Relaxed structures: BaCuO2

Films of BaCuO2 with (001) faces were cut to different thicknesses. Each has the bulk's composition, and bare surfaces. Indices refer to the conventional cell of the ordered crystal (Cmcm). The in-plane lattice was held at the bulk's, and all atoms relaxed.

BaCuO2 (Cmcm), relaxed in r2SCAN (VASP):
{"group": "Cmcm", "cell": {"a": 3.957, "b": 16.505, "c": 4.036}, "sites": [["Ba", "4c", 0, 0.336, 0.25], ["Cu", "4c", 0, 0.0611, 0.25], ["O", "4c", 0, 0.0524, 0.75], ["O", "4c", 0, 0.1753, 0.25]]}

BaCuO2 (Cmcm), relaxed in PBEsol (VASP):
{"group": "Cmcm", "cell": {"a": 3.923, "b": 16.347, "c": 4.013}, "sites": [["Ba", "4c", 0, 0.3359, 0.25], ["Cu", "4c", 0, 0.0617, 0.25], ["O", "4c", 0, 0.0525, 0.75], ["O", "4c", 0, 0.1764, 0.25]]}

The (001) surface of BaCuO2 (Cmcm), 4.0 Å film, relaxed in r2SCAN (VASP):
8
Lattice="8.4872 0.0074 0 -0.9262 3.8481 0 0 0 15.0113" pbc="T T F"
O 6.826 3.679 6.307
Ba 5.358 1.29 6.483
Cu 0.97 0.233 6.759
O 2.777 0.668 6.874
O 4.784 3.187 8.138
Cu 6.591 3.622 8.252
Ba 2.203 2.566 8.529
O 0.735 0.177 8.704

The (001) surface of BaCuO2 (Cmcm), 4.0 Å film, relaxed in PBEsol (VASP):
8
Lattice="8.405 0.0055 0 -0.9181 3.8141 0 0 0 15.0113" pbc="T T F"
O 6.747 3.641 6.307
Ba 5.306 1.277 6.497
Cu 0.96 0.231 6.759
O 2.762 0.665 6.875
O 4.725 3.155 8.137
Cu 6.527 3.588 8.252
Ba 2.181 2.543 8.515
O 0.74 0.178 8.704

The (001) surface of BaCuO2 (Cmcm), 6.0 Å film, relaxed in r2SCAN (VASP):
12
Lattice="8.4872 0.0074 0 -0.9262 3.8481 0 0 0 17.0226" pbc="T T F"
Cu 1.019 0.245 6.547
Ba 5.357 1.29 6.509
O 2.821 0.679 6.59
O 6.716 3.652 6.578
O 0.837 0.202 8.511
Ba 2.142 2.551 8.511
O 4.765 3.182 8.511
Cu 6.602 3.625 8.511
O 2.821 0.679 10.433
O 6.716 3.652 10.444
Cu 1.019 0.245 10.475
Ba 5.357 1.29 10.514

The (001) surface of BaCuO2 (Cmcm), 6.0 Å film, relaxed in PBEsol (VASP):
12
Lattice="8.405 0.0055 0 -0.9181 3.8141 0 0 0 17.0226" pbc="T T F"
Cu 1.013 0.244 6.546
Ba 5.304 1.277 6.534
O 2.805 0.675 6.602
O 6.647 3.617 6.584
O 0.835 0.201 8.511
Ba 2.115 2.527 8.511
O 4.703 3.149 8.511
Cu 6.533 3.59 8.511
O 2.805 0.675 10.421
O 6.647 3.617 10.439
Cu 1.013 0.244 10.477
Ba 5.304 1.277 10.488

The (001) surface of BaCuO2 (Cmcm), 8.0 Å film, relaxed in r2SCAN (VASP):
16
Lattice="8.4872 0.0074 0 -0.9262 3.8481 0 0 0 19.0339" pbc="T T F"
Cu 1.134 0.273 6.5
Ba 5.49 1.321 6.461
O 6.883 3.692 6.555
O 2.928 0.705 6.664
O 4.857 3.205 8.295
Ba 2.223 2.571 8.392
Cu 6.674 3.642 8.435
O 0.9 0.217 8.725
O 6.661 3.639 10.309
Cu 0.887 0.214 10.599
Ba 5.338 1.285 10.642
O 2.704 0.651 10.739
O 4.633 3.151 12.37
O 0.678 0.163 12.479
Cu 6.427 3.582 12.534
Ba 2.071 2.534 12.573

The (001) surface of BaCuO2 (Cmcm), 8.0 Å film, relaxed in PBEsol (VASP):
16
Lattice="8.405 0.0055 0 -0.9181 3.8141 0 0 0 19.0339" pbc="T T F"
Cu 1.117 0.269 6.502
Ba 5.427 1.306 6.486
O 6.805 3.655 6.552
O 2.898 0.698 6.676
O 4.787 3.17 8.292
Ba 2.195 2.546 8.397
Cu 6.6 3.606 8.431
O 0.897 0.216 8.729
O 6.59 3.604 10.305
Cu 0.887 0.213 10.603
Ba 5.292 1.274 10.637
O 2.7 0.65 10.742
O 4.589 3.122 12.358
O 0.682 0.164 12.481
Ba 2.06 2.514 12.548
Cu 6.37 3.551 12.532
